Relaxed structures: Zr6ZnBi2

In Zr6ZnBi2, every Zr atom was replaced by Sc, Ti or Hf. Each began in the structure of Zr6ZnBi2, and the atoms and the lattice relaxed within its symmetry.

Zr6ZnBi2 (P-62m), relaxed in SOGGA11 (VASP):
{"group": "P-62m", "cell": {"a": 7.824, "c": 3.968}, "sites": [["Bi", "2d", "1/3", "2/3", 0.5], ["Zn", "1a", 0, 0, 0], ["Zr", "3f", 0, 0.6038, 0], ["Zr", "3g", 0, 0.2381, 0.5]]}

Ti6ZnBi2 (P-62m), relaxed in PBEsol (GPAW):
{"group": "P-62m", "cell": {"a": 7.221, "c": 3.649}, "sites": [["Bi", "2d", "1/3", "2/3", 0.5], ["Ti", "3f", 0, 0.6155, 0], ["Ti", "3g", 0, 0.2354, 0.5], ["Zn", "1a", 0, 0, 0]]}

Ti6ZnBi2 (P-62m), relaxed in SOGGA11 (VASP):
{"group": "P-62m", "cell": {"a": 7.355, "c": 3.793}, "sites": [["Bi", "2d", "1/3", "2/3", 0.5], ["Ti", "3f", 0, 0.6123, 0], ["Ti", "3g", 0, 0.2353, 0.5], ["Zn", "1a", 0, 0, 0]]}

Hf6ZnBi2 (P-62m), relaxed in SOGGA11 (VASP):
{"group": "P-62m", "cell": {"a": 7.748, "c": 3.958}, "sites": [["Bi", "2d", "1/3", "2/3", 0.5], ["Hf", "3f", 0, 0.6082, 0], ["Hf", "3g", 0, 0.2363, 0.5], ["Zn", "1a", 0, 0, 0]]}

Ti6ZnBi2 (P-62m), held on the lattice of Zr6ZnBi2, relaxed in r2SCAN (VASP):
{"group": "P-62m", "cell": {"a": 7.785, "c": 3.902}, "sites": [["Bi", "2d", "1/3", "2/3", 0.5], ["Ti", "3f", 0, 0.635, 0], ["Ti", "3g", 0, 0.2226, 0.5], ["Zn", "1a", 0, 0, 0]]}

Ti6ZnBi2 (P-62m), held on the lattice of Zr6ZnBi2, relaxed in PBEsol (GPAW):
{"group": "P-62m", "cell": {"a": 7.72, "c": 3.831}, "sites": [["Bi", "2d", "1/3", "2/3", 0.5], ["Ti", "3f", 0, 0.6331, 0], ["Ti", "3g", 0, 0.2258, 0.5], ["Zn", "1a", 0, 0, 0]]}

Ti6ZnBi2 (P-62m), held on the lattice of Zr6ZnBi2, relaxed in SOGGA11 (VASP):
{"group": "P-62m", "cell": {"a": 7.825, "c": 3.967}, "sites": [["Bi", "2d", "1/3", "2/3", 0.5], ["Ti", "3f", 0, 0.6291, 0], ["Ti", "3g", 0, 0.2261, 0.5], ["Zn", "1a", 0, 0, 0]]}
